Relaxed structures: W4Se5Te3

One point defect at a time was put into W4Se5Te3: Se vacancy (site 3 of 5); Se-on-Te antisite (site 1 of 3); Se-on-W antisite (site 3 of 4). The perfect cell has 24 atoms. Its lattice was held, and the atoms relaxed.

W4Se5Te3 (P1), relaxed in rVV10:
24
Lattice="-5.9395 3.4421 0.0111 5.9395 3.4421 -0.0111 -2.6923 -1.721 -13.7437" pbc="T T T"
Te -6.789 1.719 -12.129
Te -0.849 1.719 -12.14
Se -3.816 -0.002 -11.894
Se -3.816 3.44 -11.894
W -1.856 -0.002 -10.232
W -4.78 1.719 -10.227
W 1.16 1.719 -10.238
W -1.856 3.44 -10.232
Se -0.84 1.719 -8.593
Se 2.127 3.44 -8.559
Se -0.84 5.161 -8.593
Se -3.812 3.44 -8.548
Te -4.817 1.724 -5.375
Te 1.122 1.724 -5.386
Se -1.857 0.002 -5.116
Se -1.857 3.444 -5.116
W -0.864 1.723 -3.473
W -3.824 3.444 -3.46
W 2.116 3.444 -3.471
W -0.864 5.165 -3.473
Se 1.117 1.723 -1.836
Se 1.117 5.165 -1.836
Te 4.105 3.444 -1.557
Te -1.835 3.444 -1.546

A neutral Se vacancy (site 3 of 5) in W4Se5Te3 (P1), 24-atom cell, relaxed in rVV10:
23
Lattice="-5.9395 3.4421 0.0111 5.9395 3.4421 -0.0111 -2.6923 -1.721 -13.7437" pbc="T T T"
Te -6.834 1.718 -12.133
Te -0.894 1.728 -12.144
Se -3.852 3.444 -11.891
W -2.045 0.002 -10.263
W 1.182 1.822 -10.25
W -4.757 1.623 -10.239
W -1.895 3.444 -10.244
Se -0.871 1.68 -8.651
Se -0.871 5.208 -8.651
Se -3.898 3.443 -8.598
Se 2.076 3.444 -8.489
Te -4.782 1.721 -5.355
Te 1.163 1.718 -5.368
Se -1.815 -0.002 -5.097
Se -1.815 3.441 -5.098
W -0.823 1.72 -3.457
W 2.158 3.442 -3.454
W -0.826 5.161 -3.451
W -3.78 3.439 -3.441
Se 1.16 1.72 -1.823
Se 1.158 5.161 -1.82
Te -1.791 3.435 -1.522
Te 4.148 3.446 -1.534

A neutral Se-on-Te antisite (site 1 of 3) in W4Se5Te3 (P1), 24-atom cell, relaxed in rVV10:
24
Lattice="-5.9395 3.4421 0.0111 5.9395 3.4421 -0.0111 -2.6923 -1.721 -13.7437" pbc="T T T"
Te -6.791 1.72 -12.106
Te -0.854 1.721 -12.122
Se -3.819 0.001 -11.876
Se -3.819 3.44 -11.876
W -1.861 0.002 -10.211
W -4.781 1.721 -10.204
W 1.156 1.721 -10.222
W -1.861 3.439 -10.21
Se -0.838 1.721 -8.568
Se -0.845 5.163 -8.575
Se -3.819 3.448 -8.525
Se 2.121 3.435 -8.536
Te -4.812 1.721 -5.41
Se -1.853 0.002 -5.155
Se 1.128 1.722 -5.204
Se -1.853 3.441 -5.155
W -0.83 1.721 -3.515
W 2.104 3.417 -3.514
W -3.836 3.468 -3.503
W -0.86 5.164 -3.513
Se 1.127 5.164 -1.885
Se 1.119 1.721 -1.837
Te -1.836 3.437 -1.596
Te 4.104 3.448 -1.607

A neutral Se-on-W antisite (site 3 of 4) in W4Se5Te3 (P1), 24-atom cell, relaxed in rVV10:
24
Lattice="-5.9395 3.4421 0.0111 5.9395 3.4421 -0.0111 -2.6923 -1.721 -13.7437" pbc="T T T"
Te -6.855 1.747 -12.09
Te -0.898 1.744 -12.124
Se -3.866 3.464 -11.862
Se -3.847 0.018 -11.837
W -1.894 0.03 -10.188
W -4.831 1.74 -10.198
W 1.108 1.747 -10.213
W -1.904 3.457 -10.199
Se -0.873 1.744 -8.562
Se -0.886 5.181 -8.56
Se -3.876 3.472 -8.536
Se 2.079 3.463 -8.524
Se -2.01 3.176 -5.64
Te -4.683 1.812 -5.437
Te 1.203 1.807 -5.249
Se -1.74 0.121 -5.143
Se -1.132 4.533 -3.568
W -1.042 1.944 -3.515
W -3.462 3.366 -3.48
W 2.319 3.635 -3.482
Se 1.225 1.789 -2.004
Se 1.214 5.263 -1.895
Te 4.228 3.536 -1.497
Te -1.884 3.165 -1.124
